Relaxed structures: Mn3Co

Films of Mn3Co with (110) faces were cut to different thicknesses. Each has the bulk's composition, and bare surfaces. The in-plane lattice was held at the bulk's, and all atoms relaxed.

The (110) surface of Mn3Co (Fm-3m), 4.0 Å film, spin-polarized, relaxed in r2SCAN:
8
Lattice="4.1877 0 0 0 5.9223 0 0 0 14.9839" pbc="T T F"
Mn 0 1.337 6.037
Mn 0 4.585 6.037
Mn 2.094 2.961 6.642
Co 2.094 0 6.985
Co 0 2.961 7.999
Mn 0 0 8.342
Mn 2.094 1.624 8.947
Mn 2.094 4.298 8.947

The (110) surface of Mn3Co (Fm-3m), 4.0 Å film, spin-polarized, relaxed in PBEsol (doubtful):
8
Lattice="3.9679 0 0 0 5.6114 0 0 0 14.9839" pbc="T T F"
Mn 0 1.383 6.346
Mn 0 4.229 6.346
Co 1.984 0 6.7
Mn 1.984 2.806 6.662
Mn 0 0 8.322
Co 0 2.806 8.283
Mn 1.984 1.423 8.638
Mn 1.984 4.188 8.638

The (110) surface of Mn3Co (Fm-3m), 6.0 Å film, spin-polarized, relaxed in r2SCAN:
12
Lattice="4.1877 0 0 0 5.9223 0 0 0 16.9678" pbc="T T F"
Mn 2.094 2.961 6.025
Mn 0 1.498 6.447
Mn 0 4.424 6.447
Co 2.094 0 6.535
Mn 0 0 8.484
Mn 2.094 1.574 8.484
Co 0 2.961 8.484
Mn 2.094 4.349 8.484
Co 2.094 0 10.433
Mn 0 1.498 10.521
Mn 0 4.424 10.521
Mn 2.094 2.961 10.943

The (110) surface of Mn3Co (Fm-3m), 6.0 Å film, spin-polarized, relaxed in PBEsol (doubtful):
12
Lattice="3.9679 0 0 0 5.6114 0 0 0 16.9678" pbc="T T F"
Mn 0 1.384 6.408
Mn 0 4.228 6.408
Co 1.984 0 6.59
Mn 1.984 2.806 6.631
Mn 0 0 8.484
Mn 1.984 1.382 8.484
Co 0 2.806 8.484
Mn 1.984 4.229 8.484
Mn 1.984 2.806 10.337
Co 1.984 0 10.378
Mn 0 1.384 10.56
Mn 0 4.228 10.56

The (110) surface of Mn3Co (Fm-3m), 7.9 Å film, spin-polarized, relaxed in r2SCAN:
16
Lattice="4.1877 0 0 0 5.9223 0 0 0 18.9517" pbc="T T F"
Mn 0 1.389 6.007
Mn 0 4.533 6.007
Mn 2.094 2.961 6.449
Co 2.094 0 6.54
Mn 0 0 8.136
Co 0 2.961 8.147
Mn 2.094 1.484 8.579
Mn 2.094 4.438 8.579
Mn 0 1.477 10.373
Mn 0 4.445 10.373
Co 2.094 0 10.804
Mn 2.094 2.961 10.816
Co 0 2.961 12.412
Mn 0 0 12.502
Mn 2.094 1.572 12.944
Mn 2.094 4.35 12.944

The (110) surface of Mn3Co (Fm-3m), 7.9 Å film, spin-polarized, relaxed in PBEsol (doubtful):
16
Lattice="3.9679 0 0 0 5.6114 0 0 0 18.9517" pbc="T T F"
Mn 0 1.378 6.361
Mn 0 4.233 6.361
Co 1.984 0 6.642
Mn 1.984 2.806 6.637
Co 0 2.806 8.446
Mn 0 0 8.454
Mn 1.984 1.398 8.519
Mn 1.984 4.214 8.519
Mn 0 1.408 10.433
Mn 0 4.203 10.433
Co 1.984 0 10.505
Mn 1.984 2.806 10.498
Mn 0 0 12.315
Co 0 2.806 12.31
Mn 1.984 1.428 12.59
Mn 1.984 4.184 12.59
